Relaxed structures: CdSnO3

One point defect at a time was put into CdSnO3: O vacancy (next to 1 Cd and 2 Sn); Cd vacancy; Sn vacancy. The perfect cell has 30 atoms. Its lattice was held, and the atoms relaxed.

A neutral O vacancy (next to 1 Cd and 2 Sn) in CdSnO3 (C2/m), 30-atom cell, relaxed in PBE (VASP):
29
Lattice="-1.7673 0 7.3412 -6.0623 -4.9517 0.397 6.0623 -4.9517 -0.397" pbc="T T T"
O 2.313 -6.626 0.742
O 2.424 -3.301 0.689
Sn 3.883 -4.962 0.974
O -3.749 -4.928 1.139
O -0.899 -8.253 1.39
Sn -2.179 -6.592 1.371
Sn -2.209 -3.301 1.391
O -0.916 -4.934 1.466
O -0.916 -1.669 1.466
Cd 1.002 -8.253 2.47
Cd 1.001 -4.922 2.563
Cd 1.001 -1.68 2.563
O 3.322 -4.947 2.917
O -2.74 -6.607 3.314
O -2.797 -3.301 3.328
O 0.957 -6.625 4.029
O 1.208 -3.301 4.063
O -5.106 -4.929 4.426
Cd -2.297 -8.253 4.752
Cd -2.825 -4.958 4.855
Cd -2.825 -1.644 4.855
O -0.881 -4.89 5.85
O -0.881 -1.712 5.85
Sn 0.47 -3.301 5.928
Sn 0.329 -6.582 5.968
O 1.866 -5.044 6.242
Sn -5.734 -4.972 6.365
O -4.196 -6.51 6.639
O -4.266 -3.301 6.634

A neutral Cd vacancy in CdSnO3 (C2/m), 30-atom cell, spin-polarized, relaxed in PBE (VASP):
29
Lattice="-1.7673 0 7.3412 -6.0623 -4.9517 0.397 6.0623 -4.9517 -0.397" pbc="T T T"
O 2.363 -3.301 0.641
O 2.413 -6.55 0.751
Sn 3.889 -4.917 0.951
O -3.649 -5.004 1.148
Sn -2.173 -6.637 1.348
O -0.921 -4.978 1.432
O -0.921 -1.624 1.432
O -0.938 -8.253 1.494
Sn -2.226 -3.301 1.46
Cd 0.966 -5.138 2.479
Cd 0.966 -1.465 2.479
O 3.22 -4.965 2.903
O -2.843 -6.589 3.3
O -2.231 -3.301 3.466
O 0.972 -3.301 3.938
O 1.044 -6.723 4.077
O -5.018 -4.831 4.474
Cd -2.797 -8.253 4.783
Cd -2.804 -4.937 4.831
Cd -2.804 -1.665 4.831
O -0.909 -8.253 5.9
O -0.871 -4.976 5.86
Sn 0.384 -3.301 5.899
O -0.871 -1.627 5.86
Sn 0.391 -6.618 6.016
O 1.896 -4.95 6.162
Sn -5.671 -4.936 6.413
O -4.166 -6.604 6.559
O -4.201 -3.301 6.71

A neutral Sn vacancy in CdSnO3 (C2/m), 30-atom cell, spin-polarized, relaxed in PBE (VASP):
29
Lattice="-1.7673 0 7.3412 -6.0623 -4.9517 0.397 6.0623 -4.9517 -0.397" pbc="T T T"
O 2.21 -6.391 0.746
O 2.438 -3.301 0.679
Sn 3.874 -4.969 1.005
O -3.852 -5.163 1.143
Sn -2.188 -6.585 1.402
O -0.81 -5.111 1.478
O -0.81 -1.491 1.478
O -0.92 -8.253 1.565
Cd 1.299 -8.253 1.936
Cd 0.999 -5.013 2.535
Cd 0.999 -1.589 2.535
O 3.234 -4.999 2.96
O -2.828 -6.555 3.357
O -2.822 -3.301 3.493
O 0.972 -6.718 4.031
O 1.091 -3.301 4
O -5.09 -4.836 4.428
Cd -2.671 -8.253 4.769
Cd -2.841 -4.959 4.978
Cd -2.841 -1.643 4.978
O -0.819 -4.937 5.764
O -0.819 -1.666 5.764
Sn 0.459 -3.301 5.934
O -0.915 -8.253 6.038
Sn 0.394 -6.614 6.038
O 1.934 -5.007 6.207
Sn -5.668 -4.94 6.435
O -4.218 -3.301 6.467
O -4.128 -6.547 6.604
